Computed properties of NbWRuC (P-6m2)

NbWRuC was derived from TiWRuC (P-6m2; itself made from Nb2AlC by substitution) by replacing Ti by Nb.

Our DFT code relaxed the cell in r2SCAN, with our DFT code's soft PAW datasets, plane waves to 500 eV, Gaussian smearing of 0.1 eV. A copy was also relaxed with the hybrid HSE06 (our DFT code).

Computing times, on virtual CPUs of a shared AMD EPYC server
Method | k-points | One run
r2SCAN (our DFT code) | 14×14×3 | 57 s on 1 CPU
SCAN (VASP) | 14×14×3 | not given
OFR2 (VASP) | 14×14×3 | not given
HSE06 (our DFT code) | 11×11×3 | 57 s on 6 CPUs
One run is the wall time to compute the 8-atom cell from scratch, at fixed geometry with those k-points, plus any analysis of its bands, orbitals and charges, which differs between methods.

The formation energy's elemental references include diamond-cubic C. The resistivity is only the part that phonons cause in a perfect, ordered crystal, by the Boltzmann equation with harmonic phonons and no thermal expansion. In tests, half of 74 compounds measured 1.1 to 2 times r2SCAN's value, or 1.2 to 2.1 times PBEsol's, in part from their defects. A quarter measured more, carbides often several times as much, and a few about a third less than was computed. Spin-orbit coupling is left out, and can matter with W: in tests with Ta, W, Re, Ir and Pt, leaving it out put the resistivity 4 to 36% low. With a mean free path under about 3 nm a real metal's resistivity begins to saturate. That is left out, and may be why PBEsol puts titanium's and vanadium's about 25% high. Vanadium's is 60% high in r2SCAN, which makes its coupling too strong. The mean over directions is the inverse of the mean conductivity, and is near a polycrystal's value. HSE06 tends to make a metal's bands too wide and its moments too large, so a GGA is often nearer to measurement.

The crystal is hexagonal (P-6m2). Its primitive cell in POSCAR format:
NbWRuC
1.0
3.0242 0 0
-1.5121 2.619 0
0 0 13.4653
C Nb Ru W
2 2 2 2
Direct
0 0 0.7541
0 0 0.2459
0.6667 0.3333 0.3407
0.6667 0.3333 0.6593
0.3333 0.6667 0.5
0.6667 0.3333 0
0.3333 0.6667 0.8422
0.3333 0.6667 0.1578

At 0 K, r2SCAN finds no imaginary vibration in a supercell of 400 atoms, though the machine-learned potential SevenNet-l3i5 finds it unstable against strain.

Method | Formation energy (eV/atom) | Volume per atom (Å³) | Resistivity from phonons at 300 K (mean over directions), in μΩ cm
r2SCAN | −0.189 | 13.33 | 42.2
HSE06 | −0.212 | 13.14 | n/a

It has no band gap in r2SCAN, and the states at the Fermi level are mainly Ru d, Nb d and W d. It has none in HSE06 either.